LaPtSb (P63mc)

The starting structure is a calculated one from the Alexandria database (agm002183792).

Method
The geometry is from r2SCAN (our DFT code, 500 eV cutoff) under symmetry constraints. Values from the hybrid HSE06 (our DFT code) follow a separate relaxation.

Computing times, on virtual CPUs of a shared AMD EPYC server
Method | k-points | One run
r2SCAN (our DFT code) | 9×9×5 | 55 s on 1 CPU
rSCAN (VASP) | 9×9×5 | not given
HSE06 (our DFT code) | 7×7×4 | 71 s on 4 CPUs
One run is the wall time to compute the 6-atom cell from scratch, at fixed geometry with those k-points, plus any analysis of its bands, orbitals and charges, which differs between methods.

The plasma energy is the unscreened one, from the bands' slopes on the Fermi surface, which was sampled on a fine grid of its own, and not on the k-mesh. It is not the plasmon's energy, which is shifted by transitions between bands. Among metals that have been measured, Drude fits to optical data mostly come within 10% of such values for simple and noble metals. They are up to about 40% lower for transition metals and their compounds, and lower still for strongly correlated ones. The mean over directions is a root mean square, and can be far from the value in any one direction: here the values in the basal plane and along c differ by a factor of up to 1.8. Spin-orbit coupling can matter with Pt: in tests on metals with 5d elements, it lowered the plasma energy by 5% typically and 17% at most. The product ρλ of resistivity and mean free path follows from the Fermi surface alone, which was sampled on a fine grid of its own, and not on the k-mesh. It assumes one mean free path λ for all electrons, and gives neither ρ nor λ by itself. The smaller it is, the less resistivity a thin film's or wire's surfaces add. As a guide to real films it is rough: among metals that have been measured, fits to resistivity against thickness match it for some, and are larger for most, at times tenfold. The mean over directions is a harmonic one, and can be far from the value in any one direction: here the values in the basal plane and along c differ by a factor of up to 2.2. Spin-orbit coupling can matter with Pt: in tests on W and Pt, it raised ρλ by 10 to 25%. HSE06 tends to make a metal's bands too wide and its moments too large, so a GGA is often nearer to measurement.

Properties
Method | Formation energy (eV/atom) | Volume per atom (Å³) | Drude plasma energy (mean over directions), in eV | Resistivity times mean free path, ρλ (mean over directions), in 10⁻¹⁶ Ω m²
r2SCAN | −1.339 | 25.51 | 1.81 | 65.1
HSE06 | −1.420 | 25.16 | n/a | n/a

It has no band gap in r2SCAN. It has none in HSE06 either.

Experiment
The measured lattice constant c is 8.26 Å (quoted by Du et al., 2019), while r2SCAN gives 8.438 Å.

Stability
At 0 K, PBEsol in our DFT code finds no imaginary vibration in a supercell of 108 atoms.

Structure
The crystal is hexagonal (P63mc). Its primitive cell in JSON:
{"lattice_angstrom": [[4.5763, 0.0, 0.0], [-2.2882, 3.9632, 0.0], [0.0, 0.0, 8.4382]], "species": ["Sb", "Sb", "La", "La", "Pt", "Pt"], "fractional": [[0.3333, 0.6667, 0.7565], [0.6667, 0.3333, 0.2565], [0.0, 0.0, 0.999], [0.0, 0.0, 0.499], [0.3333, 0.6667, 0.222], [0.6667, 0.3333, 0.722]]}